AgGaSSe (Amm2)

This crystal was modelled from InGaSSe (Cm; itself made from InSe by substitution) by replacing In by Ag.

We optimised the atoms and lattice with plane-wave PBE+D3(BJ) in VASP, keeping the symmetry.

Computing times, on virtual CPUs of a shared server
Method | k-points | One run
PBE+D3(BJ) (VASP) | 10×10×8 | 2.6 min on 1 CPU
r2SCAN+D3(BJ) (VASP) | 10×10×8 | 5.2 min on 2 CPUs
One run is the wall time to compute the 4-atom cell from scratch, at fixed geometry with those k-points, plus any analysis of its bands, orbitals and charges, which differs between methods.

An atom moved by 1.2 Å as the cell relaxed, so its bonds may not be those that it was built with. The cell's proportions changed by 70% as it relaxed. A machine-learned potential finds that this structure, once disturbed, distorts and gains at least 38 meV per atom. The density of states is a broadened average over interpolated bands, and can be 20% or more from the value at the Fermi level itself. The formation energy's elemental references include the S8 molecule. The Fermi velocity is from interpolated bands, which at times puts it 10 to 20% too low.

The crystal is orthorhombic (Amm2). Its primitive cell in POSCAR format:
AgGaSSe
1.0
-6.153 -1.7827 -1.3425
-6.153 1.7827 -1.3425
0.7652 0 -3.5086
S Ga Se Ag
1 1 1 1
Direct
0.6473 0.6473 0.75
0.8333 0.8333 0.7499
0.3939 0.3939 0.25
0.1256 0.1256 0.25

At 0 K, PBE+D3(BJ) finds no imaginary vibration at the zone centre.

Property | PBE+D3(BJ)
Formation energy (eV/atom) | −0.279
Volume per atom (Å³) | 20.16
Density of states at E_F (states/eV per atom) | 0.21
Highest phonon at Γ (cm⁻¹) | 292
Mean Fermi velocity (10⁵ m/s) | 8.7

It has no band gap in PBE+D3(BJ).